Relaxed structures: W2Ta3Ni

Shear strain was applied to W2Ta3Ni between [001] and [100]. The strain is the decrease of the right angle between them, in hundredths of a radian. Indices refer to the conventional cell of the ordered crystal (P4/mmm). Only the atoms relaxed in the strained cells.

W2Ta3Ni (P4/mmm), relaxed in r2SCAN+SOC (our DFT code):
{"group": "P4/mmm", "cell": {"a": 3.247, "c": 9.104}, "sites": [["Ni", "1c", 0.5, 0.5, 0], ["Ta", "1b", 0, 0, 0.5], ["Ta", "2h", 0.5, 0.5, 0.3164], ["W", "2g", 0, 0, 0.1454]]}

W2Ta3Ni (P4/mmm), relaxed in LDA (SIESTA):
{"group": "P4/mmm", "cell": {"a": 3.206, "c": 8.967}, "sites": [["Ni", "1c", 0.5, 0.5, 0], ["Ta", "1b", 0, 0, 0.5], ["Ta", "2h", 0.5, 0.5, 0.3171], ["W", "2g", 0, 0, 0.1458]]}

W2Ta3Ni (P4/mmm), +2.25% shear strain between [001] and [100], relaxed in r2SCAN (our DFT code):
{"group": "P2/m", "cell": {"a": 3.249, "b": 3.249, "c": 9.092, "beta": 91.29}, "sites": [["Ni", "1e", 0.5, 0.5, 0], ["Ta", "1c", 0, 0, 0.5], ["Ta", "2n", 0.4959, 0.5, 0.3164], ["W", "2m", 0.0045, 0, 0.8549]]}

W2Ta3Ni (P4/mmm), +2.25% shear strain between [001] and [100], relaxed in PBEsol (our DFT code):
{"group": "P2/m", "cell": {"a": 3.232, "b": 3.232, "c": 9.045, "beta": 91.29}, "sites": [["Ni", "1e", 0.5, 0.5, 0], ["Ta", "1c", 0, 0, 0.5], ["Ta", "2n", 0.4969, 0.5, 0.3168], ["W", "2m", 0.0037, 0, 0.8545]]}

W2Ta3Ni (P4/mmm), +2.25% shear strain between [001] and [100], relaxed in r2SCAN+SOC (our DFT code):
{"group": "P2/m", "cell": {"a": 3.247, "b": 3.247, "c": 9.104, "beta": 91.29}, "sites": [["Ni", "1e", 0.5, 0.5, 0], ["Ta", "1c", 0, 0, 0.5], ["Ta", "2n", 0.4957, 0.5, 0.3164], ["W", "2m", 0.0048, 0, 0.8545]]}

W2Ta3Ni (P4/mmm), +2.25% shear strain between [001] and [100], relaxed in HSE06 (our DFT code):
{"group": "P2/m", "cell": {"a": 3.256, "b": 3.255, "c": 9.045, "beta": 91.29}, "sites": [["Ni", "1e", 0.5, 0.5, 0], ["Ta", "1c", 0, 0, 0.5], ["Ta", "2n", 0.4948, 0.5, 0.3158], ["W", "2m", 0.0053, 0, 0.8557]]}

W2Ta3Ni (P4/mmm), +2.25% shear strain between [001] and [100], relaxed in LDA (SIESTA):
{"group": "P2/m", "cell": {"a": 3.206, "b": 3.206, "c": 8.967, "beta": 91.29}, "sites": [["Ni", "1e", 0.5, 0.5, 0], ["Ta", "1c", 0, 0, 0.5], ["Ta", "2n", 0.4972, 0.5, 0.3171], ["W", "2m", 0.0037, 0, 0.8542]]}

W2Ta3Ni (P4/mmm), +4.5% shear strain between [001] and [100], relaxed in r2SCAN (our DFT code):
{"group": "P2/m", "cell": {"a": 3.25, "b": 3.249, "c": 9.094, "beta": 92.58}, "sites": [["Ni", "1e", 0.5, 0.5, 0], ["Ta", "1c", 0, 0, 0.5], ["Ta", "2n", 0.4921, 0.5, 0.3164], ["W", "2m", 0.0087, 0, 0.8548]]}

W2Ta3Ni (P4/mmm), +4.5% shear strain between [001] and [100], relaxed in PBEsol (our DFT code):
{"group": "P2/m", "cell": {"a": 3.233, "b": 3.232, "c": 9.046, "beta": 92.58}, "sites": [["Ni", "1e", 0.5, 0.5, 0], ["Ta", "1c", 0, 0, 0.5], ["Ta", "2n", 0.4941, 0.5, 0.3168], ["W", "2m", 0.0071, 0, 0.8544]]}

W2Ta3Ni (P4/mmm), +4.5% shear strain between [001] and [100], relaxed in r2SCAN+SOC (our DFT code):
{"group": "P2/m", "cell": {"a": 3.248, "b": 3.247, "c": 9.106, "beta": 92.58}, "sites": [["Ni", "1e", 0.5, 0.5, 0], ["Ta", "1c", 0, 0, 0.5], ["Ta", "2n", 0.4918, 0.5, 0.3164], ["W", "2m", 0.0092, 0, 0.8545]]}

W2Ta3Ni (P4/mmm), +4.5% shear strain between [001] and [100], relaxed in HSE06 (our DFT code):
{"group": "P2/m", "cell": {"a": 3.256, "b": 3.255, "c": 9.046, "beta": 92.58}, "sites": [["Ni", "1e", 0.5, 0.5, 0], ["Ta", "1c", 0, 0, 0.5], ["Ta", "2n", 0.4902, 0.5, 0.3157], ["W", "2m", 0.0098, 0, 0.8554]]}

W2Ta3Ni (P4/mmm), +4.5% shear strain between [001] and [100], relaxed in LDA (SIESTA):
{"group": "P2/m", "cell": {"a": 3.207, "b": 3.206, "c": 8.969, "beta": 92.58}, "sites": [["Ni", "1e", 0.5, 0.5, 0], ["Ta", "1c", 0, 0, 0.5], ["Ta", "2n", 0.4948, 0.5, 0.3171], ["W", "2m", 0.0069, 0, 0.8541]]}

W2Ta3Ni (P4/mmm), +6.75% shear strain between [001] and [100], relaxed in r2SCAN (our DFT code):
{"group": "P2/m", "cell": {"a": 3.251, "b": 3.249, "c": 9.097, "beta": 93.87}, "sites": [["Ni", "1e", 0.5, 0.5, 0], ["Ta", "1c", 0, 0, 0.5], ["Ta", "2n", 0.489, 0.5, 0.3164], ["W", "2m", 0.0123, 0, 0.8547]]}

W2Ta3Ni (P4/mmm), +6.75% shear strain between [001] and [100], relaxed in PBEsol (our DFT code):
{"group": "P2/m", "cell": {"a": 3.234, "b": 3.232, "c": 9.049, "beta": 93.87}, "sites": [["Ni", "1e", 0.5, 0.5, 0], ["Ta", "1c", 0, 0, 0.5], ["Ta", "2n", 0.4918, 0.5, 0.3168], ["W", "2m", 0.0099, 0, 0.8543]]}

W2Ta3Ni (P4/mmm), +6.75% shear strain between [001] and [100], relaxed in r2SCAN+SOC (our DFT code):
{"group": "P2/m", "cell": {"a": 3.249, "b": 3.247, "c": 9.109, "beta": 93.87}, "sites": [["Ni", "1e", 0.5, 0.5, 0], ["Ta", "1c", 0, 0, 0.5], ["Ta", "2n", 0.4887, 0.5, 0.3164], ["W", "2m", 0.0129, 0, 0.8544]]}

W2Ta3Ni (P4/mmm), +6.75% shear strain between [001] and [100], relaxed in HSE06 (our DFT code):
{"group": "P2/m", "cell": {"a": 3.257, "b": 3.255, "c": 9.049, "beta": 93.87}, "sites": [["Ni", "1e", 0.5, 0.5, 0], ["Ta", "1c", 0, 0, 0.5], ["Ta", "2n", 0.4864, 0.5, 0.3157], ["W", "2m", 0.0129, 0, 0.8551]]}

W2Ta3Ni (P4/mmm), +6.75% shear strain between [001] and [100], relaxed in LDA (SIESTA):
{"group": "P2/m", "cell": {"a": 3.208, "b": 3.206, "c": 8.972, "beta": 93.87}, "sites": [["Ni", "1e", 0.5, 0.5, 0], ["Ta", "1c", 0, 0, 0.5], ["Ta", "2n", 0.4931, 0.5, 0.3171], ["W", "2m", 0.0092, 0, 0.8539]]}
